Computed properties of AuAg2Sn (P-3m1)

This crystal was built from AuAg2In (P-3m1; itself made from Ag by substitution) by replacing In by Sn.

Method
PBEsol: plane-wave DFT, gave the structure
PET-MAD-S 1.6: machine-learned potential, relaxed for itself

Computing times, on virtual CPUs of a shared Intel Xeon (Granite Rapids) server
Method | k-points | One run
PBEsol | 15×15×4 | 39 s on 1 CPU
PET-MAD-S 1.6 | n/a | under 1 s on 1 CPU
One run is the wall time to compute the 4-atom cell from scratch, at fixed geometry with those k-points, plus any analysis of its bands, orbitals and charges, which differs between methods.

The plasma energy is the unscreened one, from the bands' slopes on the Fermi surface, which was sampled on a fine grid of its own, and not on the k-mesh. It is not the plasmon's energy, which is shifted by transitions between bands. Among metals that have been measured, Drude fits to optical data mostly come within 10% of such values for simple and noble metals. They are up to about 40% lower for transition metals and their compounds, and lower still for strongly correlated ones. The mean over directions is a root mean square. Spin-orbit coupling can matter with Au: in tests on metals with 5d elements, it lowered the plasma energy by 5% typically and 17% at most. The resistivity is only the part that phonons cause in a perfect, ordered crystal, by the Boltzmann equation with harmonic phonons and no thermal expansion. In tests, half of 39 compounds measured 1.2 to 2 times PBEsol's, in part from their defects. A third measured more, carbides often several times as much, and a few somewhat less. Spin-orbit coupling is left out, and can matter with Au: in tests with Ta, W, Re, Ir and Pt, leaving it out put the resistivity 4 to 36% low. The mean over directions is the inverse of the mean conductivity, and is near a polycrystal's value.

Properties
Property | PBEsol | PET-MAD-S 1.6
Formation energy (eV/atom) | 0.040 | 0.091
Volume per atom (Å³) | 18.77 | 19.43
Resistivity from phonons at 300 K (mean over directions), in μΩ cm | 8.48 | n/a
Drude plasma energy (mean over directions), in eV | 8.43 | n/a

It has no band gap in PBEsol.

Stability
At 0 K, PBEsol finds no imaginary vibration in a supercell of 72 atoms. In PBEsol it is unstable against its elements.

Structure
The crystal is trigonal, P-3m1 (No. 164), with a = 3.068 Å, c = 9.206 Å. Its sites are Ag 2d (1/3, 2/3, 0.261); Sn 1a (0, 0, 0); Au 1b (0, 0, 1/2).